Relaxed structures: Ti2SeS

In strained Ti2SeS, one S atom in 8 was replaced by P or Br. All runs used one cell of 32 atoms, in which the atoms and the lattice normal to the strained plane relaxed.

Ti2SeS (Pmm2), under +1.2% of biaxial strain in the (010) plane ({11-20} on the underlying hexagonal axes), relaxed in LDA (Quantum ESPRESSO):
{"group": "Pmm2", "cell": {"a": 3.236, "b": 3.284, "c": 5.748}, "sites": [["S", "1d", 0.5, 0.5, 0.4994], ["Se", "1b", 0, 0.5, 0.9982], ["Ti", "1a", 0, 0, 0.6542], ["Ti", "1c", 0.5, 0, 0.1815]]}

P substituting for S in Ti2SeS (Pmm2), under +1.2% of biaxial strain in the (010) plane ({11-20} on the underlying hexagonal axes), 1 in 8, relaxed in LDA (Quantum ESPRESSO):
{"group": "Fmm2", "cell": {"a": 12.974, "b": 13.134, "c": 11.497}, "sites": [["P", "4a", 0, 0, 0.5001], ["S", "4a", 0, 0, 0.0002], ["S", "8b", 0.25, 0.25, 0.0004], ["S", "8c", 0, 0.2497, 0.0002], ["S", "8d", 0.2498, 0, 0.5001], ["Se", "8d", 0.1249, 0, 0.2511], ["Se", "8d", 0.1249, 0, 0.7507], ["Se", "16e", 0.125, 0.25, 0.2509], ["Ti", "8c", 0, 0.1249, 0.159], ["Ti", "8c", 0, 0.125, 0.6594], ["Ti", "16e", 0.125, 0.1248, 0.9231], ["Ti", "16e", 0.1251, 0.125, 0.4229], ["Ti", "16e", 0.2499, 0.1249, 0.1592]]}

Br substituting for S in Ti2SeS (Pmm2), under +1.2% of biaxial strain in the (010) plane ({11-20} on the underlying hexagonal axes), 1 in 8, relaxed in LDA (Quantum ESPRESSO):
{"group": "Fmm2", "cell": {"a": 13.033, "b": 13.134, "c": 11.497}, "sites": [["Br", "4a", 0, 0, 0.5], ["S", "4a", 0, 0, 0.0006], ["S", "8b", 0.25, 0.25, 0.0008], ["S", "8c", 0, 0.249, 0.5004], ["S", "8d", 0.2491, 0, 0.9995], ["Se", "8d", 0.1245, 0, 0.7514], ["Se", "8d", 0.1258, 0, 0.2505], ["Se", "16e", 0.126, 0.2495, 0.2504], ["Ti", "8c", 0, 0.1249, 0.1597], ["Ti", "8c", 0, 0.1284, 0.6648], ["Ti", "16e", 0.1247, 0.1254, 0.923], ["Ti", "16e", 0.1297, 0.1283, 0.4207], ["Ti", "16e", 0.2495, 0.1245, 0.6589]]}
